Zr2FeGaC (P4/mmm)

This crystal was derived from Sc2FeGaC (P4/mmm) by replacing Sc by Zr.

Method
The geometry is from r2SCAN (our DFT code, 500 eV cutoff) under symmetry constraints. Values from the hybrid HSE06 (our DFT code) and PBEsol (our DFT code) follow a separate relaxation.

Computing times, on virtual CPUs of a shared AMD EPYC server
Method | k-points | One run
r2SCAN (our DFT code) | 9×9×11 | 63 s on 1 CPU
r2SCAN (VASP) | 9×9×11 | not given
PBEsol (our DFT code) | 9×9×11 | 49 s on 1 CPU
r2SCAN+rVV10 (our DFT code) | 9×9×11 | 45 s on 1 CPU
HISS (our DFT code) | 7×7×9 | 51 s on 6 CPUs
HSE06 (our DFT code) | 7×7×9 | 41 s on 6 CPUs
PBEsol+DMFT (w2dynamics) | 12×10×10 | not given
One run is the wall time to compute the 5-atom cell from scratch, at fixed geometry with those k-points, plus any analysis of its bands, orbitals and charges, which differs between methods. DMFT's k-points and times are for primitive cells, which can have fewer atoms, and one run covers its bands and all the iterations of its loop.

A machine-learned potential finds that this structure, once disturbed, distorts and gains at least 23 meV per atom. r2SCAN tends to overstate a metal's moments. The formation energy's elemental references include diamond-cubic C. HSE06 tends to make a metal's bands too wide and its moments too large, so a GGA is often nearer to measurement. The density of states is a broadened average over interpolated bands, and can be 20% or more from the value at the Fermi level itself. Bulk Zr2FeGaC was computed with parallel spins. At its relaxed geometry under PBEsol, the lower of two antiparallel starts ends about 25 meV per magnetic atom lower, so the moment, gap and stability given are not the ground state's. That test may not hold for r2SCAN, which finds much larger moments.

Properties
Property | Method and value
Formation energy (eV/atom) | r2SCAN gives −0.517, HSE06 gives −0.527, PBEsol gives −0.502
Spin moment per atom (μB) | r2SCAN gives 0.49, HSE06 gives 0.55, PBEsol gives 0.33
Volume per atom (Å³) | r2SCAN gives 15.80, HSE06 gives 15.97, PBEsol gives 15.13
Density of states at E_F (states/eV per atom) | r2SCAN gives 0.39, HSE06 gives 0.26, PBEsol gives 0.65

It has no band gap in r2SCAN, and the states at the Fermi level are mainly Zr d and Fe d. It has none in HISS or HSE06 either. Dynamical mean-field theory (PBEsol+DMFT in w2dynamics; U = 6.6 eV and J = 0.82 eV on Fe d) describes the paramagnet at 600 K. Such results depend on U and J. The paramagnet is a metal whose quasiparticles are damped, so its mass enhancement is rough. It has a mass enhancement of 2.4 and unscreened d moments of up to 1.3 μB.

Stability
At 0 K, PBEsol finds no imaginary vibration at the zone centre, though the machine-learned potential PET-OMat-S finds it unstable, with imaginary vibration in a supercell of 80 atoms (down to 57i cm⁻¹).

Structure
The crystal is tetragonal, P4/mmm (No. 123), with a = 4.562 Å, c = 3.796 Å. Its sites are C 1b (0, 0, 1/2); Zr 2e (0, 1/2, 1/2); Fe 1a (0, 0, 0); Ga 1c (1/2, 1/2, 0).